Relaxed structures: MgZnO2

In MgZnO2, every O atom was replaced by Se or Te. Each began in the structure of MgZnO2, and the atoms and the lattice relaxed within its symmetry.

MgZnSe2 (P3m1), relaxed in PBEsol (VASP):
{"group": "P3m1", "cell": {"a": 4.084, "c": 20.159}, "sites": [["Mg", "1a", 0, 0, 0.1724], ["Mg", "1c", "2/3", "1/3", 0.6654], ["Mg", "1c", "2/3", "1/3", 0.9988], ["Se", "1a", 0, 0, 0.3004], ["Se", "1a", 0, 0, 0.6199], ["Se", "1a", 0, 0, 0.9534], ["Se", "1c", "2/3", "1/3", 0.1262], ["Se", "1c", "2/3", "1/3", 0.4606], ["Se", "1c", "2/3", "1/3", 0.7936], ["Zn", "1a", 0, 0, 0.4986], ["Zn", "1a", 0, 0, 0.8322], ["Zn", "1c", "2/3", "1/3", 0.339]]}

MgZnTe2 (P3m1), relaxed in PBEsol (VASP):
{"group": "P3m1", "cell": {"a": 4.4, "c": 21.914}, "sites": [["Mg", "1a", 0, 0, 0.1739], ["Mg", "1c", "2/3", "1/3", 0.6658], ["Mg", "1c", "2/3", "1/3", 0.9992], ["Te", "1a", 0, 0, 0.3016], ["Te", "1a", 0, 0, 0.6184], ["Te", "1a", 0, 0, 0.9519], ["Te", "1c", "2/3", "1/3", 0.1262], ["Te", "1c", "2/3", "1/3", 0.4604], ["Te", "1c", "2/3", "1/3", 0.7935], ["Zn", "1a", 0, 0, 0.4982], ["Zn", "1a", 0, 0, 0.8317], ["Zn", "1c", "2/3", "1/3", 0.3399]]}
